Relaxed structures: NbW3S7Se

One point defect at a time was put into NbW3S7Se: S vacancy (site 3 of 7); S-on-W antisite (site 2 of 3). The perfect cell has 36 atoms. Its lattice was held, and the atoms relaxed.

NbW3S7Se (P3m1), relaxed in r2SCAN+D3(BJ) (VASP):
{"group": "P3m1", "cell": {"a": 3.22, "c": 24.829}, "sites": [["Nb", "1c", "2/3", "1/3", 0.6308], ["S", "1a", 0, 0, 0.0618], ["S", "1a", 0, 0, 0.1861], ["S", "1a", 0, 0, 0.6938], ["S", "1c", "2/3", "1/3", 0.3092], ["S", "1c", "2/3", "1/3", 0.4336], ["S", "1c", "2/3", "1/3", 0.8144], ["S", "1c", "2/3", "1/3", 0.9387], ["Se", "1a", 0, 0, 0.5597], ["W", "1a", 0, 0, 0.3714], ["W", "1a", 0, 0, 0.8766], ["W", "1c", "2/3", "1/3", 0.124]]}

A neutral S vacancy (site 3 of 7) in NbW3S7Se (P3m1), 36-atom cell, relaxed in r2SCAN+D3(BJ) (VASP):
{"group": "P31m", "cell": {"a": 5.577, "c": 24.829}, "sites": [["Nb", "1a", 0, 0, 0.6305], ["Nb", "2b", "1/3", "2/3", 0.6302], ["S", "1a", 0, 0, 0.3115], ["S", "1a", 0, 0, 0.8137], ["S", "1a", 0, 0, 0.938], ["S", "2b", "1/3", "2/3", 0.3104], ["S", "2b", "1/3", "2/3", 0.4343], ["S", "2b", "1/3", "2/3", 0.8137], ["S", "2b", "1/3", "2/3", 0.938], ["S", "3c", 0, 0.3332, 0.1863], ["S", "3c", 0, 0.3334, 0.0619], ["S", "3c", 0, 0.3335, 0.6932], ["Se", "3c", 0, 0.3329, 0.5591], ["W", "1a", 0, 0, 0.1241], ["W", "2b", "1/3", "2/3", 0.1241], ["W", "3c", 0, 0.3299, 0.3725], ["W", "3c", 0, 0.3333, 0.8758]]}

A neutral S vacancy (site 3 of 7) in NbW3S7Se (P3m1), 36-atom cell, relaxed in rev-vdW-DF2 (VASP):
{"group": "P31m", "cell": {"a": 5.576, "c": 24.838}, "sites": [["Nb", "1a", 0, 0, 0.6308], ["Nb", "2b", "1/3", "2/3", 0.6305], ["S", "1a", 0, 0, 0.3103], ["S", "1a", 0, 0, 0.8131], ["S", "1a", 0, 0, 0.9388], ["S", "2b", "1/3", "2/3", 0.3096], ["S", "2b", "1/3", "2/3", 0.4347], ["S", "2b", "1/3", "2/3", 0.8131], ["S", "2b", "1/3", "2/3", 0.9388], ["S", "3c", 0, 0.3332, 0.1869], ["S", "3c", 0, 0.3334, 0.0613], ["S", "3c", 0, 0.3336, 0.6941], ["Se", "3c", 0, 0.3328, 0.5586], ["W", "1a", 0, 0, 0.1241], ["W", "2b", "1/3", "2/3", 0.1241], ["W", "3c", 0, 0.3296, 0.3722], ["W", "3c", 0, 0.3333, 0.8759]]}

A neutral S-on-W antisite (site 2 of 3) in NbW3S7Se (P3m1), 36-atom cell, relaxed in r2SCAN+D3(BJ) (VASP):
36
Lattice="0 5.5771 0 -4.8299 -2.7885 0 0 0 24.829" pbc="T T T"
S -3.252 0.016 1.571
S -0.032 0.016 1.571
S -1.642 2.804 1.571
W -3.252 -1.843 3.115
W -1.642 0.945 3.116
W -0.032 3.734 3.115
S -3.252 0.016 4.66
S -0.032 0.016 4.659
S -1.642 2.804 4.66
S -3.206 -1.75 7.715
S -1.696 0.977 7.693
S -0.089 3.647 7.715
W -3.221 0.06 9.253
S -4.211 2.428 9.258
W -1.664 2.755 9.253
S -3.203 -1.75 10.794
S -1.694 0.976 10.807
S -0.088 3.645 10.794
Se -3.231 0.004 13.868
Se -0.013 0.005 13.871
Se -1.622 2.792 13.868
Nb -3.231 -1.855 15.636
Nb -1.622 0.934 15.635
Nb -0.011 3.721 15.636
S -3.231 0.004 17.2
S -0.011 0.004 17.199
S -1.621 2.792 17.2
S -3.245 -1.847 20.212
S -1.635 0.941 20.212
S -0.025 3.73 20.212
W -3.245 0.012 21.756
W -0.025 0.012 21.755
W -1.635 2.8 21.756
S -3.245 -1.847 23.3
S -1.635 0.941 23.3
S -0.025 3.73 23.3

A neutral S-on-W antisite (site 2 of 3) in NbW3S7Se (P3m1), 36-atom cell, relaxed in rev-vdW-DF2 (VASP):
36
Lattice="0 5.5757 0 -4.8287 -2.7879 0 0 0 24.8381" pbc="T T T"
S -3.252 0.016 1.558
S -0.033 0.016 1.558
S -1.642 2.804 1.558
W -3.252 -1.842 3.119
W -1.643 0.946 3.12
W -0.033 3.733 3.119
S -3.251 0.017 4.68
S -0.033 0.017 4.679
S -1.642 2.803 4.68
S -3.198 -1.749 7.697
S -1.69 0.973 7.686
S -0.087 3.64 7.697
W -3.221 0.059 9.262
S -4.219 2.433 9.261
W -1.663 2.756 9.262
S -3.196 -1.749 10.828
S -1.687 0.971 10.83
S -0.086 3.638 10.828
Se -3.229 0.004 13.85
Se -1.621 2.791 13.85
Se -0.012 0.004 13.852
Nb -3.229 -1.857 15.638
Nb -1.622 0.934 15.639
Nb -0.009 3.721 15.638
S -3.229 0.003 17.218
S -0.011 0.003 17.218
S -1.62 2.791 17.218
S -3.247 -1.845 20.202
S -1.637 0.942 20.202
S -0.028 3.73 20.202
W -3.247 0.013 21.762
W -0.028 0.013 21.762
W -1.637 2.801 21.762
S -3.247 -1.845 23.323
S -1.637 0.943 23.323
S -0.028 3.73 23.323
